Tetragonal Hf2Au3Zn from first principles

Hf2Au3Zn was built from Hf2Au3Cu (P4mm) by replacing Cu by Zn.

Structure relaxed by r2SCAN in our DFT code. Relaxed separately: PBEsol (our DFT code).

Computing times, on virtual CPUs of a shared AMD EPYC server
Method | k-points | One run
r2SCAN (our DFT code) | 10×10×4 | 1.7 min on 1 CPU
PBEsol (our DFT code) | 10×10×4 | 55 s on 1 CPU
r2SCAN+D3(BJ) (our DFT code) | 10×10×4 | 53 s on 1 CPU
OFR2 (VASP) | 10×10×4 | not given
HSE06 (our DFT code) | 8×8×3 | 63 s on 4 CPUs
One run is the wall time to compute the 6-atom cell from scratch, at fixed geometry with those k-points, plus any analysis of its bands, orbitals and charges, which differs between methods.

The plasma energy is the unscreened one, from the bands' slopes on the Fermi surface, which was sampled on a fine grid of its own, and not on the k-mesh. It is not the plasmon's energy, which is shifted by transitions between bands. Among metals that have been measured, Drude fits to optical data mostly come within 10% of such values for simple and noble metals. They are up to about 40% lower for transition metals and their compounds, and lower still for strongly correlated ones. The mean over directions is a root mean square. Spin-orbit coupling can matter with Au and Hf: in tests on metals with 5d elements, it lowered the plasma energy by 5% typically and 17% at most. The product ρλ of resistivity and mean free path follows from the Fermi surface alone, which was sampled on a fine grid of its own, and not on the k-mesh. It assumes one mean free path λ for all electrons, and gives neither ρ nor λ by itself. The smaller it is, the less resistivity a thin film's or wire's surfaces add. As a guide to real films it is rough: among metals that have been measured, fits to resistivity against thickness match it for some, and are larger for most, at times tenfold. The mean over directions is a harmonic one. Spin-orbit coupling can matter with Au and Hf: in tests on W and Pt, it raised ρλ by 10 to 25%.

The crystal is tetragonal, P4mm (No. 99), with a = 3.474 Å, c = 8.977 Å. Its sites are Zn 1a (0, 0, 0.325); Hf 1a (0, 0, 0.991), 1b (1/2, 1/2, 0.496); Au 1a (0, 0, 0.659), 1b (1/2, 1/2, 0.178), 1b (1/2, 1/2, 0.829).

Property | Method and value
Formation energy (eV/atom) | r2SCAN gives −0.399, PBEsol gives −0.415
Volume per atom (Å³) | r2SCAN gives 18.06, PBEsol gives 17.68
Drude plasma energy (mean over directions), in eV | r2SCAN gives 3.82, PBEsol gives 3.81
Resistivity times mean free path, ρλ (mean over directions), in 10⁻¹⁶ Ω m² | r2SCAN gives 13.7, PBEsol gives 13.2

It has no band gap in r2SCAN, and the states at the Fermi level are mainly Hf d. It has none in HSE06 either.

At 0 K, PBEsol finds an imaginary vibration in a supercell of 192 atoms, which may only come from too few k-points.